HfTi5Mo2Ga4 (C2/m)

This crystal was derived from Ti3MoGa2 (Cmmm) by replacing 16.7% of the Ti by Hf in an ordered pattern.

We optimised the atoms and lattice with plane-wave r2SCAN in our DFT code, keeping the symmetry. We then ran optB88-vdW (VASP) on the result. For comparison we relaxed it with PBEsol (our DFT code) and the machine-learned potential SevenNet-0.

Computing times, on virtual CPUs of a shared AMD EPYC server
Method | k-points | One run
r2SCAN (our DFT code) | 6×6×5 | 2.1 min on 1 CPU
PBEsol (our DFT code) | 6×6×5 | 78 s on 1 CPU
optB88-vdW (VASP) | 6×6×5 | not given
r2SCAN+SOC (our DFT code) | 6×6×5 | 1.8 min on 4 CPUs
SevenNet-0 | n/a | under 1 s on 1 CPU
One run is the wall time to compute the 12-atom cell from scratch, at fixed geometry with those k-points, plus any analysis of its bands, orbitals and charges, which differs between methods.

The density of states is a broadened average over interpolated bands, and can be 20% or more from the value at the Fermi level itself.

{"space_group": "C2/m (No. 12)", "abc_angstrom": [8.667, 6.827, 6.866], "angles": [90, 108.3, 90], "sites": [["Hf", "2a", 0, 0, 0], ["Ti", "2b", 0, 0.5, 0], ["Ti", "4i", 0.1649, 0, 0.6631], ["Ti", "4i", 0.3317, 0, 0.3333], ["Ga", "8j", 0.0801, 0.2568, 0.3219], ["Mo", "4e", 0.25, 0.25, 0]]}

Property | Method and value
Formation energy (eV/atom) | r2SCAN gives −0.458, PBEsol gives −0.444, SevenNet-0 gives −0.445
Volume per atom (Å³) | r2SCAN gives 16.07, PBEsol gives 15.70, SevenNet-0 gives 16.43
Bulk modulus (GPa) | PBEsol gives 147, SevenNet-0 gives 138
Density of states within 0.4 eV of E_F (states/eV per atom) | r2SCAN gives 0.52, PBEsol gives 0.59, optB88-vdW gives 0.62
Shear modulus (GPa) | PBEsol gives 63, SevenNet-0 gives 15
Debye temperature from elasticity (K) | PBEsol gives 378, SevenNet-0 gives 192

It has no band gap in r2SCAN, and the states at the Fermi level are mainly Ti d.

At 0 K, r2SCAN finds no imaginary vibration at the zone centre. Its r2SCAN energy of mixing from Ti3MoGa2 and Hf3MoGa2 in the Cmmm structure is +32 meV/atom.